Relaxed structures: Zr5CuSn3

A uniaxial stress strained Zr5CuSn3 along [11-20]. Positive strain is tensile. Indices refer to the conventional cell of the ordered crystal (P63/mcm). The atoms and the rest of the lattice relaxed, so that the only stress is the imposed one.

Zr5CuSn3 (P63/mcm), relaxed in PBEsol (GPAW):
{"group": "P6_3/mcm", "cell": {"a": 8.556, "c": 5.805}, "sites": [["Cu", "2b", 0, 0, 0], ["Sn", "6g", 0, 0.3858, 0.75], ["Zr", "4d", "1/3", "2/3", 0], ["Zr", "6g", 0, 0.2634, 0.25]]}

Zr5CuSn3 (P63/mcm), relaxed in LAK (VASP):
{"group": "P6_3/mcm", "cell": {"a": 8.764, "c": 5.97}, "sites": [["Cu", "2b", 0, 0, 0], ["Sn", "6g", 0, 0.3866, 0.75], ["Zr", "4d", "1/3", "2/3", 0], ["Zr", "6g", 0, 0.2628, 0.25]]}

Zr5CuSn3 (P63/mcm), -1% uniaxial strain along [11-20], relaxed in PBEsol (GPAW):
{"group": "Cmcm", "cell": {"a": 14.868, "b": 8.47, "c": 5.816}, "sites": [["Cu", "4a", 0, 0, 0], ["Sn", "4c", 0, 0.3856, 0.75], ["Sn", "8g", 0.193, 0.1929, 0.25], ["Zr", "4c", 0, 0.2629, 0.25], ["Zr", "8e", 0.1663, 0.5, 0], ["Zr", "8g", 0.1319, 0.132, 0.75]]}

Zr5CuSn3 (P63/mcm), -2% uniaxial strain along [11-20], relaxed in PBEsol (GPAW):
{"group": "Cmcm", "cell": {"a": 14.917, "b": 8.385, "c": 5.827}, "sites": [["Cu", "4a", 0, 0, 0], ["Sn", "4c", 0, 0.3854, 0.75], ["Sn", "8g", 0.1931, 0.1928, 0.25], ["Zr", "4c", 0, 0.2625, 0.25], ["Zr", "8e", 0.166, 0.5, 0], ["Zr", "8g", 0.1321, 0.1323, 0.75]]}

Zr5CuSn3 (P63/mcm), -3% uniaxial strain along [11-20], relaxed in PBEsol (GPAW):
{"group": "Cmcm", "cell": {"a": 14.965, "b": 8.299, "c": 5.841}, "sites": [["Cu", "4a", 0, 0, 0], ["Sn", "4c", 0, 0.3851, 0.75], ["Sn", "8g", 0.1932, 0.1928, 0.25], ["Zr", "4c", 0, 0.2621, 0.25], ["Zr", "8e", 0.1657, 0.5, 0], ["Zr", "8g", 0.1322, 0.1327, 0.75]]}

Zr5CuSn3 (P63/mcm), -3% uniaxial strain along [11-20], relaxed in LAK (VASP):
{"group": "Cmcm", "cell": {"a": 15.335, "b": 8.5, "c": 6.007}, "sites": [["Cu", "4a", 0, 0, 0], ["Sn", "4c", 0, 0.3854, 0.75], ["Sn", "8g", 0.1937, 0.1933, 0.25], ["Zr", "4c", 0, 0.2617, 0.25], ["Zr", "8e", 0.1657, 0.5, 0], ["Zr", "8g", 0.1321, 0.132, 0.75]]}

Zr5CuSn3 (P63/mcm), -3% uniaxial strain along [11-20], other dimensions held, relaxed in PBEsol (GPAW):
{"group": "Cmcm", "cell": {"a": 14.819, "b": 8.299, "c": 5.805}, "sites": [["Cu", "4a", 0, 0, 0], ["Sn", "4c", 0, 0.3851, 0.75], ["Sn", "8g", 0.193, 0.1927, 0.25], ["Zr", "4c", 0, 0.2628, 0.25], ["Zr", "8e", 0.1659, 0.5, 0], ["Zr", "8g", 0.1323, 0.1327, 0.75]]}
